Relaxed structures: CsCrSe2

In CsCrSe2, one Se atom in 14 was replaced by P, Cl or Sb. All runs used one cell of 28 atoms, in which the atoms and the lattice relaxed.

P substituting for Se in CsCrSe2 (R-3m), 1 in 14, spin-polarized, relaxed in r2SCAN:
{"group": "R3", "cell": {"a": 10.315, "c": 23.98}, "sites": [["Cr", "3a", 0, 0, 0.0717], ["Cr", "9b", 0.0483, 0.2389, 0.7376], ["Cr", "9b", 0.1439, 0.7137, 0.0693], ["Cs", "3a", 0, 0, 0.5702], ["Cs", "9b", 0.0478, 0.2345, 0.2401], ["Cs", "9b", 0.1446, 0.7162, 0.5701], ["P", "3a", 0, 0, 0.3634], ["Se", "3a", 0, 0, 0.7916], ["Se", "9b", 0.0463, 0.2384, 0.4584], ["Se", "9b", 0.0483, 0.2376, 0.0164], ["Se", "9b", 0.1427, 0.7139, 0.3495], ["Se", "9b", 0.1446, 0.7159, 0.7929]]}

P substituting for Se in CsCrSe2 (R-3m), 1 in 14, spin-polarized, relaxed in PBEsol:
{"group": "R3", "cell": {"a": 10.175, "c": 23.378}, "sites": [["Cr", "3a", 0, 0, 0.9281], ["Cr", "9b", 0.0464, 0.8118, 0.5978], ["Cr", "9b", 0.143, 0.4274, 0.9291], ["Cs", "3a", 0, 0, 0.43], ["Cs", "9b", 0.0499, 0.8113, 0.0967], ["Cs", "9b", 0.1471, 0.4331, 0.426], ["P", "3a", 0, 0, 0.6363], ["Se", "3a", 0, 0, 0.2088], ["Se", "9b", 0.0477, 0.8096, 0.3169], ["Se", "9b", 0.0487, 0.8106, 0.8738], ["Se", "9b", 0.1408, 0.4282, 0.2086], ["Se", "9b", 0.1443, 0.4293, 0.65]]}

Cl substituting for Se in CsCrSe2 (R-3m), 1 in 14, spin-polarized, relaxed in r2SCAN:
{"group": "R3", "cell": {"a": 10.36, "c": 24.062}, "sites": [["Cl", "3a", 0, 0, 0.3452], ["Cr", "3a", 0, 0, 0.0718], ["Cr", "9b", 0.0454, 0.2378, 0.738], ["Cr", "9b", 0.1341, 0.7163, 0.0731], ["Cs", "3a", 0, 0, 0.5707], ["Cs", "9b", 0.05, 0.2395, 0.2392], ["Cs", "9b", 0.1448, 0.7162, 0.5708], ["Se", "3a", 0, 0, 0.7921], ["Se", "9b", 0.0469, 0.2358, 0.4581], ["Se", "9b", 0.048, 0.237, 0.0169], ["Se", "9b", 0.142, 0.7119, 0.3502], ["Se", "9b", 0.1492, 0.72, 0.7939]]}

Cl substituting for Se in CsCrSe2 (R-3m), 1 in 14, spin-polarized, relaxed in PBEsol:
{"group": "R3", "cell": {"a": 10.232, "c": 23.438}, "sites": [["Cl", "3a", 0, 0, 0.6531], ["Cr", "3a", 0, 0, 0.9282], ["Cr", "9b", 0.0494, 0.8016, 0.5938], ["Cr", "9b", 0.1413, 0.4288, 0.9286], ["Cs", "3a", 0, 0, 0.4293], ["Cs", "9b", 0.0496, 0.8116, 0.0958], ["Cs", "9b", 0.1438, 0.4276, 0.4278], ["Se", "3a", 0, 0, 0.2082], ["Se", "9b", 0.0456, 0.8087, 0.3162], ["Se", "9b", 0.0523, 0.8146, 0.8733], ["Se", "9b", 0.1443, 0.4295, 0.6495], ["Se", "9b", 0.1443, 0.4308, 0.2087]]}

Sb substituting for Se in CsCrSe2 (R-3m), 1 in 14, spin-polarized, relaxed in r2SCAN:
{"group": "R3", "cell": {"a": 10.43, "c": 24.041}, "sites": [["Cr", "3a", 0, 0, 0.0721], ["Cr", "9b", 0.0448, 0.237, 0.738], ["Cr", "9b", 0.1306, 0.7178, 0.0723], ["Cs", "3a", 0, 0, 0.5719], ["Cs", "9b", 0.054, 0.2486, 0.2364], ["Cs", "9b", 0.1424, 0.7133, 0.5711], ["Sb", "3a", 0, 0, 0.3535], ["Se", "3a", 0, 0, 0.7925], ["Se", "9b", 0.0461, 0.2347, 0.0173], ["Se", "9b", 0.0481, 0.2333, 0.4564], ["Se", "9b", 0.1419, 0.7089, 0.3508], ["Se", "9b", 0.1525, 0.7239, 0.7944]]}

Sb substituting for Se in CsCrSe2 (R-3m), 1 in 14, spin-polarized, relaxed in PBEsol:
{"group": "R3", "cell": {"a": 10.267, "c": 23.481}, "sites": [["Cr", "3a", 0, 0, 0.7868], ["Cr", "9b", 0.0454, 0.2373, 0.4528], ["Cr", "9b", 0.1336, 0.7176, 0.7853], ["Cs", "3a", 0, 0, 0.2853], ["Cs", "9b", 0.0532, 0.2493, 0.9507], ["Cs", "9b", 0.1411, 0.712, 0.2856], ["Sb", "3a", 0, 0, 0.0664], ["Se", "3a", 0, 0, 0.5068], ["Se", "9b", 0.0455, 0.2348, 0.7321], ["Se", "9b", 0.0488, 0.236, 0.1711], ["Se", "9b", 0.1423, 0.7099, 0.0656], ["Se", "9b", 0.15, 0.7212, 0.5084]]}
